Trigonal Sn2GeSi2 from first principles

The starting structure is that of Si (Fd-3m), with 1/5 of the Si replaced by Ge and 2/5 of the Si replaced by Sn in one ordered arrangement.

How was it computed?
r2SCAN: meta-GGA DFT (our DFT code), gave the structure
PBEsol: plane-wave DFT (our DFT code), relaxed for itself

Computing times, on virtual CPUs of a shared AMD EPYC server
Method | k-points | One run
r2SCAN (our DFT code) | 8×8×8 | 1.9 min on 1 CPU
PBEsol (our DFT code) | 8×8×8 | 80 s on 1 CPU
MS2 (VASP) | 8×8×8 | not given
TM (VASP) | 8×8×8 | not given
HSE06 (our DFT code) | 8×8×8 | 89 s on 16 CPUs
HISS (our DFT code) | 8×8×8 | 57 s on 16 CPUs
One run is the wall time to compute the 10-atom cell from scratch, at fixed geometry with those k-points, plus any analysis of its bands, orbitals and charges, which differs between methods.

The hardness isn't simulated, but is estimated as 0.151 times the shear modulus, by Teter's empirical rule. In tests on known covalent crystals, that was typically within 20% of the measured hardness, and at times 50% off. It leaves out the hardening of real samples by alloying, dopants and other defects.

What does the calculation predict?
Property | r2SCAN | PBEsol
Formation energy (eV/atom) | 0.161 | 0.144
Volume per atom (Å³) | 26.21 | 25.90
Bulk modulus (GPa) | n/a | 59
Vickers hardness estimate (GPa) | n/a | 4.6

It has no band gap in r2SCAN, and the states at the Fermi level are mainly Si p, Sn p and Si s.

What is known of its stability?
At 0 K, r2SCAN finds no imaginary vibration at the zone centre. In r2SCAN it is unstable against its elements.

Where are the atoms?
The crystal is trigonal (R-3m). Its primitive cell in JSON:
{"lattice_angstrom": [[-4.182, 0.0, 0.0], [2.091, -3.6217, 0.0], [2.091, 1.2072, 17.3078]], "species": ["Si", "Si", "Si", "Si", "Ge", "Ge", "Sn", "Sn", "Sn", "Sn"], "fractional": [[0.4573, 0.7286, 0.1859], [0.1494, 0.0747, 0.2241], [0.8506, 0.9253, 0.7759], [0.5427, 0.2714, 0.8141], [0.7582, 0.8791, 0.6372], [0.2418, 0.1209, 0.3628], [0.6426, 0.3213, 0.9638], [0.3574, 0.6787, 0.0362], [0.0545, 0.5272, 0.5817], [0.9455, 0.4728, 0.4183]]}